Relaxed structures: AuIn2Sn2Sb

Films of AuIn2Sn2Sb were cut with (10-10) or (11-20) faces. Each has the bulk's composition, and bare surfaces. Indices refer to the conventional cell of the ordered crystal (R-3m). The in-plane lattice was held at the bulk's, and all atoms relaxed.

AuIn2Sn2Sb (R-3m), relaxed in r2SCAN:
{"group": "R-3m", "cell": {"a": 5.426, "c": 18.157}, "sites": [["Au", "3a", 0, 0, 0], ["In", "6c", 0, 0, 0.3311], ["Sb", "3b", 0, 0, 0.5], ["Sn", "6c", 0, 0, 0.1493]]}

AuIn2Sn2Sb (R-3m), relaxed in r2SCAN+SOC:
{"group": "R-3m", "cell": {"a": 5.412, "c": 18.218}, "sites": [["Au", "3a", 0, 0, 0], ["In", "6c", 0, 0, 0.3317], ["Sb", "3b", 0, 0, 0.5], ["Sn", "6c", 0, 0, 0.1481]]}

The (10-10) surface of AuIn2Sn2Sb (R-3m), 9.2 Å film, relaxed in r2SCAN:
36
Lattice="18.1855 0 0 0 5.4246 0 0 0 20.6934" pbc="T T F"
Sb 3.466 2.712 5.283
Sn 9.048 2.712 6.402
Sn 14.055 2.712 6.61
In 5.966 2.712 6.739
Sn 3.431 0 6.836
In 1.146 2.712 7.008
Sb 15.174 0 7.449
In 18.181 0 7.509
Au 11.53 2.712 7.634
Sn 8.448 0 7.807
In 12.044 0 8.154
Au 5.749 0 8.292
Sb 9.121 2.712 9.392
Sn 15.439 2.712 9.456
In 5.754 2.712 9.641
Au 18.18 2.712 9.632
Sn 2.745 2.712 9.935
In 12.502 2.712 10.24
In 17.808 0 10.454
Sn 9.379 0 10.758
In 6.37 0 11.052
Au 12.129 0 11.062
Sn 14.87 0 11.237
Sb 3.003 0 11.301
Au 6.375 2.712 12.401
In 0.08 2.712 12.539
Sn 3.676 2.712 12.886
Au 0.594 0 13.059
In 12.128 2.712 13.185
Sb 15.136 2.712 13.244
In 10.978 0 13.685
Sn 8.692 2.712 13.858
In 6.158 0 13.955
Sn 16.254 0 14.083
Sn 3.075 0 14.291
Sb 8.658 0 15.41

The (10-10) surface of AuIn2Sn2Sb (R-3m), 9.2 Å film, relaxed in PBEsol:
36
Lattice="17.961 0 0 0 5.3769 0 0 0 20.6934" pbc="T T F"
Sb 3.223 2.688 5.312
In 0.747 2.688 6.727
Sn 8.739 2.688 6.668
In 5.678 2.688 6.784
Sn 13.721 2.688 6.755
Sn 3.182 0 6.942
In 17.731 0 7.368
Sb 14.776 0 7.645
Au 11.231 2.688 7.779
Sn 8.35 0 8.164
Au 5.594 0 8.255
In 11.683 0 8.377
Au 17.947 2.688 9.443
Sn 2.729 2.688 9.504
Sn 15.231 2.688 9.512
In 5.8 2.688 9.668
Sb 8.964 2.688 9.698
In 17.637 0 10.34
In 12.298 2.688 10.354
Sb 3.01 0 10.996
In 6.174 0 11.026
Sn 9.245 0 11.189
Sn 14.704 0 11.181
Au 11.988 0 11.25
In 0.291 2.688 12.316
Au 6.38 2.688 12.438
Sn 3.624 2.688 12.53
Au 0.743 0 12.915
Sb 15.159 2.688 13.048
In 12.204 2.688 13.325
Sn 8.792 2.688 13.751
In 6.296 0 13.909
Sn 16.214 0 13.939
Sn 3.235 0 14.025
In 11.227 0 13.967
Sb 8.751 0 15.381

The (11-20) surface of AuIn2Sn2Sb (R-3m), 10.7 Å film, relaxed in r2SCAN:
24
Lattice="8.7157 0.1317 0 -2.0635 6.5036 0 0 0 20.9952" pbc="T T F"
Sn 5.256 1.379 6.117
Sn 1.397 5.256 6.117
Sb -1.032 3.252 6.208
In 1.243 1.148 6.565
In 5.409 5.487 6.565
Au 3.326 3.318 6.794
Sb 4.358 0.066 8.672
Sn 6.8 2.097 8.843
Sn -0.148 4.538 8.843
Au 0 0 9.121
In 2.202 2.279 9.285
In 4.45 4.356 9.285
In 1.124 1.039 11.71
In 5.528 5.597 11.71
Au 3.326 3.318 11.875
Sn 5.241 1.352 12.153
Sn 1.411 5.283 12.153
Sb -1.032 3.252 12.323
Au 0 0 14.201
In 2.083 2.169 14.43
In 4.569 4.466 14.43
Sb 4.358 0.066 14.787
Sn 6.786 2.07 14.879
Sn -0.134 4.565 14.879

The (11-20) surface of AuIn2Sn2Sb (R-3m), 10.7 Å film, relaxed in PBEsol:
24
Lattice="8.6239 0.1458 0 -2.0301 6.4312 0 0 0 20.9952" pbc="T T F"
Sn 5.209 1.383 6.193
Sn 1.385 5.194 6.193
Sb -1.015 3.216 6.28
In 1.237 1.101 6.618
In 5.357 5.476 6.618
Au 3.297 3.288 6.835
Sb 4.312 0.073 8.774
Sn 6.716 2.084 8.947
Sn -0.122 4.493 8.947
Au 0 0 9.179
In 2.154 2.276 9.289
In 4.44 4.301 9.289
In 1.143 1.013 11.707
In 5.451 5.564 11.707
Au 3.297 3.288 11.816
Sn 5.205 1.35 12.048
Sn 1.389 5.227 12.048
Sb -1.015 3.216 12.221
Au 0 0 14.16
In 2.06 2.187 14.377
In 4.534 4.39 14.377
Sb 4.312 0.073 14.716
Sn 6.712 2.052 14.802
Sn -0.118 4.525 14.802

The (11-20) surface of AuIn2Sn2Sb (R-3m), 10.7 Å film, relaxed in r2SCAN+SOC:
24
Lattice="8.7188 0.1063 0 -2.0833 6.5123 0 0 0 20.9952" pbc="T T F"
Sn 5.231 1.384 6.146
Sn 1.405 5.234 6.146
Sb -1.042 3.256 6.22
In 1.234 1.147 6.566
In 5.402 5.471 6.566
Au 3.318 3.309 6.819
Sb 4.359 0.053 8.705
Sn 6.816 2.066 8.867
Sn -0.18 4.553 8.867
Au 0 0 9.134
In 2.198 2.262 9.281
In 4.437 4.356 9.281
In 1.119 1.047 11.714
In 5.516 5.571 11.714
Au 3.318 3.309 11.861
Sn 5.221 1.35 12.128
Sn 1.415 5.269 12.128
Sb -1.042 3.256 12.291
Au 0 0 14.176
In 2.084 2.162 14.429
In 4.551 4.456 14.429
Sb 4.359 0.053 14.775
Sn 6.806 2.031 14.85
Sn -0.17 4.587 14.85
